Crystal record: TaZr3SnO10 (R3m)

This crystal was built from HfZr3TiO10 (R3m; itself made from ZrO2 by substitution) by replacing Ti by Sn, then replacing Hf by Ta.

We optimised the atoms and lattice with plane-wave r2SCAN in VASP, keeping the symmetry. For comparison we relaxed it with the machine-learned potential MACE-MPA-0.

Computing times, on virtual CPUs of a shared Intel Xeon server
Method | k-points | One run
r2SCAN (VASP) | 9×9×9 | 4.3 min on 8 CPUs
SCAN+rVV10 (VASP) | 9×9×9 | 3.5 min on 8 CPUs
SCAN (VASP) | 9×9×9 | 5.8 min on 8 CPUs
MACE-MPA-0 | n/a | under 1 s on 1 CPU
One run is the wall time to compute the 15-atom cell from scratch, at fixed geometry with those k-points, plus any analysis of its bands, orbitals and charges, which differs between methods.

A machine-learned potential finds that this structure, once disturbed, distorts and gains at least 73 meV per atom. The density of states is a broadened average over interpolated bands, and can be 20% or more from the value at the Fermi level itself.

Method | Formation energy (eV/atom) | Volume per atom (Å³) | Bulk modulus (GPa) | Density of states within 0.4 eV of E_F (states/eV per atom)
r2SCAN | −3.121 | 11.16 | n/a | 0.13
MACE-MPA-0 | −2.964 | 11.52 | 183 | n/a

It has no band gap in r2SCAN, and the states at the Fermi level are mainly Sn s and O p.

At 0 K, MACE-MPA-0 finds it unstable, with imaginary vibration in a supercell of 60 atoms (down to 249i cm⁻¹).

The crystal is trigonal (R3m). Its primitive cell in POSCAR format:
TaZr3SnO10
1.0
1.7956 3.1101 0
-1.7956 3.1101 0
0 -2.0734 14.9856
O Sn Zr Ta
10 1 3 1
Direct
0.3397 0.3397 0.019
0.0423 0.0423 0.1268
0.7515 0.7515 0.2544
0.4536 0.4536 0.3607
0.1531 0.1531 0.4594
0.8521 0.8521 0.5563
0.5518 0.5518 0.6553
0.2513 0.2513 0.754
0.951 0.951 0.853
0.6498 0.6498 0.9495
0.4018 0.4018 0.2054
0.8024 0.8024 0.4072
0.201 0.201 0.6031
0.6002 0.6002 0.8006
0.9984 0.9984 0.9953